Cubic CuMn4AlSe8 from first principles

CuMn4AlSe8 was derived from CuCo4AlSe8 (F-43m; itself made from NiCo2S4 by substitution) by replacing Co by Mn.

Structure relaxed by PBE in the program VASP. Relaxed separately: the machine-learned potential PET-OMat-S.

Computing times, on virtual CPUs of a shared server
Method | k-points | One run
PBE (VASP) | 6×6×6 | 2.7 min on 16 CPUs
HSE06 (VASP) | 3×3×3 | 33 min on 16 CPUs
PET-OMat-S | n/a | under 1 s on 1 CPU
One run is the wall time to compute the 14-atom cell from scratch, at fixed geometry with those k-points, plus any analysis of its bands, orbitals and charges, which differs between methods.

The density of states is a broadened average over interpolated bands, and can be 20% or more from the value at the Fermi level itself. The formation energy's elemental references include antiferromagnetic fcc Mn. The spins were started parallel, and another order may lie lower.

Formation energy (eV/atom): PBE gives −0.493, PET-OMat-S gives −0.502
Spin moment per atom (μB): PBE gives 1.13
Volume per atom (Å³): PBE gives 21.35, PET-OMat-S gives 21.37
Bulk modulus (GPa): PET-OMat-S gives 66
Density of states within 0.4 eV of E_F (states/eV per atom): PBE gives 0.46

It has no band gap in PBE, and the states at the Fermi level are mainly Mn d and Se p. Local-orbital LDA in the program CP2K disagrees on the volume per atom, giving 19.72 Å³.

At 0 K, PET-OMat-S finds no imaginary vibration at the zone centre.

The crystal is cubic, F-43m (No. 216), with a = 10.614 Å. Its sites are Al 4c (1/4, 1/4, 1/4); Mn 16e (0.1296, 0.1296, 0.6296); Cu 4a (0, 0, 0); Se 16e (0.1170, 0.1170, 0.3830), 16e (0.1309, 0.1309, 0.8691).